Relaxed structures: Si3CGe2

One point defect at a time was put into Si3CGe2: Si vacancy (next to 1 C); C-on-Si antisite (next to 1 C); Ge vacancy (site 2 of 2). The perfect cell has 24 atoms. Its lattice was held, and the atoms relaxed.

Si3CGe2 (C2221), relaxed in r2SCAN:
{"group": "C222_1", "cell": {"a": 5.18, "b": 15.191, "c": 5.118}, "sites": [["C", "4b", 0, 0.0722, 0.25], ["Ge", "4b", 0, 0.245, 0.75], ["Ge", "4b", 0, 0.4163, 0.25], ["Si", "4a", 0.1984, 0, 0], ["Si", "8c", 0.2135, 0.1548, 0.4459]]}

Si3CGe2 (C2221), relaxed in PBEsol:
{"group": "C222_1", "cell": {"a": 5.175, "b": 15.133, "c": 5.109}, "sites": [["C", "4b", 0, 0.0712, 0.25], ["Ge", "4b", 0, 0.2443, 0.75], ["Ge", "4b", 0, 0.4154, 0.25], ["Si", "4a", 0.1976, 0, 0], ["Si", "8c", 0.2121, 0.1544, 0.4423]]}

A neutral Si vacancy (next to 1 C) in Si3CGe2 (C2221), 24-atom cell, relaxed in r2SCAN (doubtful: the result may have an error that comes from the set-up or the analysis):
23
Lattice="5.1801 0 5.1181 -5.1801 0 5.1181 2.59 -7.5954 0" pbc="T T T"
C 2.603 -6.506 1.234
Ge -0.044 -3.739 1.308
Si 3.639 -5.275 2.302
Si 1.63 -7.584 2.54
Si 1.033 -2.356 2.902
C 0.225 -0.878 3.682
Ge 0.024 -6.361 3.833
Ge 5.227 -6.333 3.771
Ge 2.531 -3.892 3.876
Ge -2.507 -3.715 4.091
Si 4.067 -2.372 4.824
Si 3.602 -7.573 5.11
Si -4.122 -0.071 5.083
Si 6.655 -5.251 5.394
Si 1.402 -5.232 5.441
C 2.57 -6.468 6.423
Ge -0.183 -3.678 6.371
Ge -2.575 -1.498 6.359
Ge 2.618 -1.242 6.379
Si 3.663 -5.207 7.514
Si -1.009 -0.086 7.603
Si 1.127 -2.355 7.929
C 0.004 -1.127 8.924

A neutral Si vacancy (next to 1 C) in Si3CGe2 (C2221), 24-atom cell, relaxed in PBEsol (doubtful: the result may have an error that comes from the set-up or the analysis):
23
Lattice="5.1754 0 5.1089 -5.1754 0 5.1089 2.5877 -7.5667 0" pbc="T T T"
C 2.591 -6.492 1.213
Si 3.645 -5.256 2.244
Si 1.628 -7.555 2.528
Si 0.999 -2.349 2.924
Ge 5.217 -6.307 3.745
C 0.211 -0.862 3.697
Ge 0.024 -6.338 3.84
Ge 2.521 -3.903 3.845
Ge -2.375 -3.554 4.242
Si 4.063 -2.367 4.778
Si 3.598 -7.539 5.124
Si -4.151 -0.081 5.071
Si 6.668 -5.223 5.361
Si 1.415 -5.231 5.465
Ge -0.183 -3.617 6.277
Ge -2.615 -1.538 6.312
C 2.574 -6.455 6.434
Ge 5.112 -3.722 6.408
Ge 2.621 -1.259 6.363
Si 3.636 -5.186 7.535
Si -1.016 -0.122 7.57
Si 1.14 -2.381 7.933
C -0.001 -1.128 8.888

A neutral C-on-Si antisite (next to 1 C) in Si3CGe2 (C2221), 24-atom cell, relaxed in r2SCAN (doubtful: the result may have an error that comes from the set-up or the analysis):
24
Lattice="5.1801 0 5.1181 -5.1801 0 5.1181 2.59 -7.5954 0" pbc="T T T"
Si 1.549 -5.255 0.251
C 2.617 -6.555 1.309
Ge 0.023 -3.746 1.252
Si 3.702 -5.221 2.231
Si -1.052 -0.063 2.621
Si 1.089 -2.392 2.858
Ge -0.002 -6.314 3.844
Ge 5.16 -6.341 3.794
Ge 2.604 -3.891 3.831
Ge -2.437 -3.688 3.936
C -0.141 -1.28 4.002
Si 4.078 -2.351 4.832
C -1.097 -2.344 4.863
Si -4.126 -0.034 5.107
Si 0.959 -0.01 5.149
Si 1.449 -5.194 5.398
Ge -0.118 -3.58 6.253
Ge -2.461 -1.36 6.274
C 2.561 -6.439 6.441
Ge 2.587 -1.255 6.385
Si 3.704 -5.187 7.436
Si -1.026 -0.022 7.654
Si 1.098 -2.341 7.93
C 0.001 -1.091 8.948

A neutral C-on-Si antisite (next to 1 C) in Si3CGe2 (C2221), 24-atom cell, relaxed in PBEsol (doubtful: the result may have an error that comes from the set-up or the analysis):
24
Lattice="5.1754 0 5.1089 -5.1754 0 5.1089 2.5877 -7.5667 0" pbc="T T T"
Si 1.569 -5.246 0.258
Ge 0.035 -3.724 1.241
C 2.615 -6.552 1.315
Si 3.692 -5.203 2.206
Si -1.045 -0.068 2.624
Si 1.081 -2.371 2.869
Ge -0.003 -6.276 3.839
Ge 5.148 -6.31 3.79
Ge 2.601 -3.888 3.823
Ge -2.418 -3.669 3.927
C -0.158 -1.279 4.01
C -1.083 -2.321 4.834
Si 4.081 -2.339 4.805
Si -4.127 -0.035 5.101
Si 0.941 -0.012 5.142
Si 1.452 -5.174 5.41
Ge -0.126 -3.549 6.232
Ge -2.454 -1.369 6.256
C 2.556 -6.424 6.435
Ge 2.584 -1.261 6.372
Si 3.696 -5.166 7.402
Si -1.024 -0.025 7.643
Si 1.085 -2.332 7.929
C 0 -1.073 8.933

A neutral Ge vacancy (site 2 of 2) in Si3CGe2 (C2221), 24-atom cell, relaxed in r2SCAN:
23
Lattice="5.1801 0 5.1181 -5.1801 0 5.1181 2.59 -7.5954 0" pbc="T T T"
C 2.565 -6.582 1.278
Si -1.128 -0.057 2.524
Si 3.551 -5.56 2.596
Si 1.069 -2.383 2.75
Ge -2.487 -3.783 3.805
C -0.077 -1.163 3.81
Ge 0.004 -6.297 3.853
Ge 2.488 -3.86 3.87
Si 4.072 -2.346 4.768
Si 3.518 -7.387 4.861
Si -1.091 -2.346 5.033
Si 6.777 -5.533 5.056
Si -4.089 -0.02 5.172
Si 1.421 -5.194 5.486
Ge 5.287 -3.846 6.13
Ge 2.516 -1.166 6.195
C 2.615 -6.406 6.407
Ge -2.522 -1.105 6.601
Ge -0.106 -3.898 6.672
Si 3.802 -5.169 7.339
Si 1.693 -7.349 7.908
Si 1.128 -2.299 7.901
C 0.073 -1.083 8.982

A neutral Ge vacancy (site 2 of 2) in Si3CGe2 (C2221), 24-atom cell, relaxed in PBEsol:
23
Lattice="5.1754 0 5.1089 -5.1754 0 5.1089 2.5877 -7.5667 0" pbc="T T T"
C 2.555 -6.575 1.281
Si -1.136 -0.066 2.523
Si 3.54 -5.589 2.62
Si 1.046 -2.366 2.742
Ge 0.004 -6.252 3.849
Ge -2.468 -3.77 3.801
C -0.085 -1.155 3.807
Ge 2.471 -3.851 3.857
Si 4.073 -2.329 4.721
Si 3.507 -7.343 4.835
Si 6.775 -5.552 5.024
Si -1.071 -2.333 5.04
Si -4.087 -0.018 5.164
Si 1.42 -5.168 5.504
Ge 5.3 -3.827 6.078
Ge 2.503 -1.167 6.162
C 2.62 -6.389 6.392
Ge -2.51 -1.089 6.607
Ge -0.124 -3.896 6.708
Si 3.805 -5.144 7.298
Si 1.702 -7.298 7.906
Si 1.13 -2.277 7.898
C 0.08 -1.06 8.963
